Relaxed structures: Mg3Cd2HgS6

One point defect at a time was put into Mg3Cd2HgS6: Mg vacancy (site 2 of 3); S vacancy (site 2 of 6); S vacancy (site 3 of 6). The perfect cell has 36 atoms. Its lattice was held, and the atoms relaxed.

Mg3Cd2HgS6 (Cm), relaxed in r2SCAN:
{"group": "Cm", "cell": {"a": 13.538, "b": 4.093, "c": 11.52, "beta": 115.16}, "sites": [["Cd", "2a", 0.332, 0, 0.6704], ["Cd", "2a", 0.3332, 0, 0.1609], ["Hg", "2a", 0.0009, 0, 0.4987], ["Mg", "2a", 0.0015, 0, 0.0018], ["Mg", "2a", 0.1657, 0.5, 0.3315], ["Mg", "2a", 0.1665, 0.5, 0.8369], ["S", "2a", 0.0042, 0.5, 0.6334], ["S", "2a", 0.0053, 0.5, 0.1232], ["S", "2a", 0.1603, 0, 0.9514], ["S", "2a", 0.1698, 0, 0.451], ["S", "2a", 0.3281, 0.5, 0.2885], ["S", "2a", 0.3326, 0.5, 0.8024]]}

Mg3Cd2HgS6 (Cm), relaxed in PBEsol:
{"group": "Cm", "cell": {"a": 13.46, "b": 4.077, "c": 11.437, "beta": 115.13}, "sites": [["Cd", "2a", 0.3325, 0, 0.6705], ["Cd", "2a", 0.3328, 0, 0.1614], ["Hg", "2a", 0.0008, 0, 0.4987], ["Mg", "2a", 0.0013, 0, 0.002], ["Mg", "2a", 0.1659, 0.5, 0.3324], ["Mg", "2a", 0.1666, 0.5, 0.8362], ["S", "2a", 0.0031, 0.5, 0.6315], ["S", "2a", 0.0044, 0.5, 0.1236], ["S", "2a", 0.1611, 0, 0.952], ["S", "2a", 0.1698, 0, 0.4528], ["S", "2a", 0.3287, 0.5, 0.2884], ["S", "2a", 0.3329, 0.5, 0.8005]]}

Mg3Cd2HgS6 (Cm), relaxed in r2SCAN+rVV10:
{"group": "Cm", "cell": {"a": 13.486, "b": 4.078, "c": 11.474, "beta": 115.15}, "sites": [["Cd", "2a", 0.332, 0, 0.6704], ["Cd", "2a", 0.3332, 0, 0.1609], ["Hg", "2a", 0.0008, 0, 0.4985], ["Mg", "2a", 0.0015, 0, 0.0019], ["Mg", "2a", 0.1657, 0.5, 0.3317], ["Mg", "2a", 0.1665, 0.5, 0.8369], ["S", "2a", 0.0042, 0.5, 0.6332], ["S", "2a", 0.0054, 0.5, 0.1233], ["S", "2a", 0.1603, 0, 0.9513], ["S", "2a", 0.1699, 0, 0.4512], ["S", "2a", 0.328, 0.5, 0.2885], ["S", "2a", 0.3327, 0.5, 0.8024]]}

A neutral Mg vacancy (site 2 of 3) in Mg3Cd2HgS6 (Cm), 36-atom cell, spin-polarized, relaxed in r2SCAN:
35
Lattice="6.7689 -6.1394 0.0081 6.7689 6.1394 0.0081 -4.9104 0 10.4207" pbc="T T T"
Mg 6.798 -2.075 0.049
Mg -0.006 0 0.02
Mg 6.798 2.075 0.049
S 6.19 0 1.175
S 6.203 -4.113 1.309
S 6.203 4.113 1.309
Cd 10.443 -2.027 1.742
Cd 3.744 0 1.706
Cd 10.443 2.027 1.742
S 3.024 -2.035 3.048
S 9.636 0 3.031
S 3.024 2.035 3.048
Mg 7.377 -4.092 3.47
Mg 7.377 4.092 3.47
S 6.878 -2.059 4.714
S 0.033 0 4.718
S 6.878 2.059 4.714
Hg 11.016 0 5.089
Hg 4.443 -2.034 5.201
Hg 4.443 2.034 5.201
S 3.749 -4.104 6.597
S 3.701 0 6.595
S 3.749 4.104 6.597
Cd 7.986 -2.041 6.963
Cd 1.186 0 6.99
Cd 7.986 2.041 6.963
S 0.59 -2.056 8.366
S 7.34 0 8.359
S 0.59 2.056 8.366
Mg -1.831 -2.044 8.734
Mg 4.91 0 8.73
Mg -1.831 2.044 8.734
S 4.282 -2.055 9.93
S -2.505 0 9.926
S 4.282 2.055 9.93

A neutral Mg vacancy (site 2 of 3) in Mg3Cd2HgS6 (Cm), 36-atom cell, spin-polarized, relaxed in PBEsol:
35
Lattice="6.7299 -6.1162 0.0119 6.7299 6.1162 0.0119 -4.8762 0 10.3457" pbc="T T T"
Mg -0.01 0 0.027
Mg 6.742 -2.046 0.07
Mg 6.742 2.046 0.07
S 6.17 0 1.247
S 6.146 -4.095 1.312
S 6.146 4.095 1.312
Cd 3.738 0 1.697
Cd 10.372 -2.005 1.752
Cd 10.372 2.005 1.752
S 3.015 -2.028 3.03
S 9.558 0 3.033
S 3.015 2.028 3.03
Mg 7.322 -4.055 3.473
Mg 7.322 4.055 3.473
S 6.849 -1.983 4.661
S 0.032 0 4.705
S 6.849 1.983 4.661
Hg 10.962 0 5.056
Hg 4.434 -2.04 5.159
Hg 4.434 2.04 5.159
S 3.723 -4.085 6.529
S 3.691 0 6.521
S 3.723 4.085 6.529
Cd 7.935 -2.034 6.895
Cd 1.2 0 6.944
Cd 7.935 2.034 6.895
S 0.608 -2.052 8.283
S 7.322 0 8.281
S 0.608 2.052 8.283
Mg -1.811 -2.039 8.666
Mg 4.894 0 8.664
Mg -1.811 2.039 8.666
S 4.265 -2.045 9.876
S -2.474 0 9.868
S 4.265 2.045 9.876

A neutral Mg vacancy (site 2 of 3) in Mg3Cd2HgS6 (Cm), 36-atom cell, spin-polarized, relaxed in r2SCAN+rVV10:
35
Lattice="6.7428 -6.1163 0.0088 6.7428 6.1163 0.0088 -4.8902 0 10.3794" pbc="T T T"
Mg -0.007 0 0.021
Mg 6.764 -2.063 0.062
Mg 6.764 2.063 0.062
S 6.19 0 1.221
S 6.164 -4.101 1.312
S 6.164 4.101 1.312
Cd 10.386 -2.013 1.748
Cd 3.743 0 1.707
Cd 10.386 2.013 1.748
S 3.01 -2.025 3.045
S 9.539 0 3.033
S 3.01 2.025 3.045
Mg 7.341 -4.067 3.464
Mg 7.341 4.067 3.464
S 6.875 -2.002 4.663
S 0.024 0 4.699
S 6.875 2.002 4.663
Hg 10.963 0 5.055
Hg 4.451 -2.022 5.176
Hg 4.451 2.022 5.176
S 3.745 -4.083 6.563
S 3.69 0 6.565
S 3.745 4.083 6.563
Cd 7.96 -2.033 6.918
Cd 7.96 2.033 6.918
Cd 1.182 0 6.961
S 0.594 -2.054 8.33
S 7.319 0 8.319
S 0.594 2.054 8.33
Mg -1.82 -2.037 8.7
Mg 4.895 0 8.695
Mg -1.82 2.037 8.7
S 4.262 -2.047 9.894
S -2.489 0 9.893
S 4.262 2.047 9.894

A neutral S vacancy (site 2 of 6) in Mg3Cd2HgS6 (Cm), 36-atom cell, relaxed in r2SCAN:
35
Lattice="6.7689 -6.1394 0.0081 6.7689 6.1394 0.0081 -4.9104 0 10.4207" pbc="T T T"
Mg 6.792 -2.043 0.039
Mg 0.023 -0.004 0.031
Mg 6.807 2.046 0.022
S 6.278 -4.093 1.337
S 6.264 0.013 1.319
S 6.264 4.08 1.319
Cd 3.714 -4.093 1.739
Cd 3.772 -0.018 1.76
Cd 3.772 4.111 1.76
S 3.073 -2.027 3.098
S 9.841 -0.019 3.106
Mg 7.414 0.041 3.516
Mg 7.414 4.052 3.516
Mg 7.153 -4.093 3.597
Hg 3.844 2.046 4.043
S 6.704 2.046 4.672
S 6.875 -2.023 4.761
S 0.106 -0.024 4.753
Hg 4.323 -1.941 5.427
Hg 4.323 6.034 5.427
S 3.781 0.229 6.504
S 3.781 3.864 6.504
S 3.68 -4.093 6.639
Cd 7.862 2.046 6.913
Cd 1.325 0.008 7.021
Cd 1.325 4.085 7.021
S 0.592 -2.042 8.371
S 7.361 -0.005 8.379
S 0.569 2.046 8.384
Mg 4.919 0.016 8.673
Mg -1.849 2.046 8.746
Mg 4.919 4.077 8.673
S 4.307 -2.049 10.004
S -2.461 0.002 9.996
S 4.307 2.046 9.955

A neutral S vacancy (site 2 of 6) in Mg3Cd2HgS6 (Cm), 36-atom cell, relaxed in PBEsol:
35
Lattice="6.7299 -6.1162 0.0119 6.7299 6.1162 0.0119 -4.8762 0 10.3457" pbc="T T T"
Mg 6.745 -2.031 0.048
Mg 0.015 -0.008 0.036
Mg 6.766 2.039 0.026
S 6.235 -4.077 1.339
S 6.203 0.02 1.322
S 6.203 4.058 1.322
Cd 3.699 -4.077 1.725
Cd 3.731 0.049 1.806
Cd 3.731 4.029 1.806
S 3.061 -2.018 3.067
S 9.791 -0.021 3.079
Mg 7.366 0.042 3.501
Mg 7.366 4.035 3.501
Mg 7.199 -4.077 3.571
Hg 3.86 2.039 4.112
S 6.828 -2.018 4.743
S 0.098 -0.021 4.731
S 6.631 2.039 4.665
Hg 4.298 -1.955 5.356
Hg 4.298 6.032 5.356
S 3.761 0.231 6.411
S 3.761 3.846 6.411
S 3.651 -4.077 6.579
Cd 7.824 2.039 6.874
Cd 1.326 0.012 6.963
Cd 1.326 4.065 6.963
S 0.606 -2.028 8.289
S 7.336 -0.011 8.3
S 0.581 2.039 8.302
Mg 4.896 0.007 8.601
Mg 4.896 4.071 8.601
Mg -1.837 2.039 8.688
S 4.299 2.039 9.883
S 4.297 -2.04 9.962
S -2.432 0.001 9.951

A neutral S vacancy (site 2 of 6) in Mg3Cd2HgS6 (Cm), 36-atom cell, relaxed in r2SCAN+rVV10:
35
Lattice="6.7428 -6.1163 0.0088 6.7428 6.1163 0.0088 -4.8902 0 10.3794" pbc="T T T"
Mg 6.761 -2.031 0.042
Mg 0.018 -0.007 0.033
Mg 6.779 2.039 0.024
S 6.267 -4.077 1.338
S 6.224 0.017 1.318
S 6.224 4.06 1.318
Cd 3.715 -4.077 1.735
Cd 3.737 0.033 1.788
Cd 3.737 4.044 1.788
S 3.059 -2.016 3.082
S 9.801 -0.023 3.091
Mg 7.38 0.043 3.5
Mg 7.38 4.035 3.5
Mg 7.204 -4.077 3.574
Hg 3.821 2.039 4.079
S 6.854 -2.018 4.738
S 0.111 -0.02 4.729
S 6.648 2.039 4.654
Hg 4.311 -1.941 5.391
Hg 4.311 6.019 5.391
S 3.777 0.239 6.459
S 3.777 3.838 6.459
S 3.658 -4.077 6.609
Cd 7.823 2.039 6.881
Cd 1.326 0.01 6.987
Cd 1.326 4.068 6.987
S 0.594 -2.031 8.333
S 7.337 -0.007 8.342
S 0.567 2.039 8.345
Mg 4.902 0.014 8.638
Mg 4.902 4.064 8.638
Mg -1.848 2.039 8.713
S 4.295 2.039 9.916
S 4.292 -2.039 9.972
S -2.451 0 9.963

A neutral S vacancy (site 3 of 6) in Mg3Cd2HgS6 (Cm), 36-atom cell, relaxed in r2SCAN:
35
Lattice="6.7689 -6.1394 0.0081 6.7689 6.1394 0.0081 -4.9104 0 10.4207" pbc="T T T"
Mg 6.683 -2.068 0.036
Mg 0.088 0 0.04
Mg 6.683 2.068 0.036
S 6.206 -4.1 1.31
S 6.206 4.1 1.31
Cd 4.557 0 1.533
Cd 3.677 -4.064 1.73
Cd 3.677 4.064 1.73
S 3.111 -1.9 2.898
S 3.111 1.9 2.898
S 9.705 0 3.016
Mg 0.701 -2.011 3.425
Mg 0.701 2.011 3.425
Mg 7.31 0 3.523
S 6.834 -2.084 4.685
S 0.067 0 4.701
S 6.834 2.084 4.685
Hg 4.239 -2.069 5.137
Hg 4.239 2.069 5.137
Hg 11.076 0 5.22
S 3.69 -4.084 6.62
S 3.719 0 6.603
S 3.69 4.084 6.62
Cd 7.935 -2.036 6.992
Cd 1.202 0 6.991
Cd 7.935 2.036 6.992
S 0.509 -2.046 8.372
S 7.327 0 8.411
S 0.509 2.046 8.372
Mg 4.89 0 8.747
Mg 4.847 -4.11 8.786
Mg 4.847 4.11 8.786
S 4.176 -2.016 9.972
S -2.403 0 10.042
S 4.176 2.016 9.972

A neutral S vacancy (site 3 of 6) in Mg3Cd2HgS6 (Cm), 36-atom cell, relaxed in PBEsol:
35
Lattice="6.7299 -6.1162 0.0119 6.7299 6.1162 0.0119 -4.8762 0 10.3457" pbc="T T T"
Mg 0.087 0 0.042
Mg 6.625 -2.024 0.066
Mg 6.625 2.024 0.066
S 6.159 -4.081 1.308
S 6.159 4.081 1.308
Cd 4.488 0 1.529
Cd 3.652 -4.052 1.721
Cd 3.652 4.052 1.721
S 3.117 -1.89 2.876
S 3.117 1.89 2.876
S 9.656 0 2.998
Mg 0.703 -2.001 3.409
Mg 0.703 2.001 3.409
Mg 7.246 0 3.469
S 6.796 -2.073 4.668
S 0.056 0 4.685
S 6.796 2.073 4.668
Hg 4.24 -2.054 5.109
Hg 4.24 2.054 5.109
Hg 11.005 0 5.185
S 3.693 0 6.54
S 3.671 -4.066 6.553
S 3.671 4.066 6.553
Cd 7.904 -2.031 6.95
Cd 1.198 0 6.946
Cd 7.904 2.031 6.95
S 0.521 -2.038 8.3
S 7.305 0 8.337
S 0.521 2.038 8.3
Mg 4.825 -4.088 8.721
Mg 4.869 0 8.684
Mg 4.825 4.088 8.721
S 4.155 -2.006 9.916
S 4.155 2.006 9.916
S -2.363 0 9.988

A neutral S vacancy (site 3 of 6) in Mg3Cd2HgS6 (Cm), 36-atom cell, relaxed in r2SCAN+rVV10:
35
Lattice="6.7428 -6.1163 0.0088 6.7428 6.1163 0.0088 -4.8902 0 10.3794" pbc="T T T"
Mg 0.092 0 0.043
Mg 6.651 -2.044 0.05
Mg 6.651 2.044 0.05
S 6.183 -4.083 1.308
S 6.183 4.083 1.308
Cd 4.539 0 1.528
Cd 3.664 -4.05 1.725
Cd 3.664 4.05 1.725
S 3.105 -1.883 2.88
S 3.105 1.883 2.88
S 9.659 0 3.005
Mg 0.702 -2.001 3.413
Mg 0.702 2.001 3.413
Mg 7.259 0 3.479
S 6.81 -2.075 4.662
S 0.065 0 4.686
S 6.81 2.075 4.662
Hg 4.226 -2.065 5.116
Hg 4.226 2.065 5.116
Hg 11.029 0 5.195
S 3.678 -4.069 6.594
S 3.71 0 6.573
S 3.678 4.069 6.594
Cd 7.904 -2.028 6.963
Cd 1.201 0 6.965
Cd 7.904 2.028 6.963
S 0.509 -2.039 8.341
S 0.509 2.039 8.341
S 7.305 0 8.38
Mg 4.875 0 8.713
Mg 4.829 -4.092 8.754
Mg 4.829 4.092 8.754
S 4.158 -2.007 9.935
S 4.158 2.007 9.935
S -2.382 0 10.015
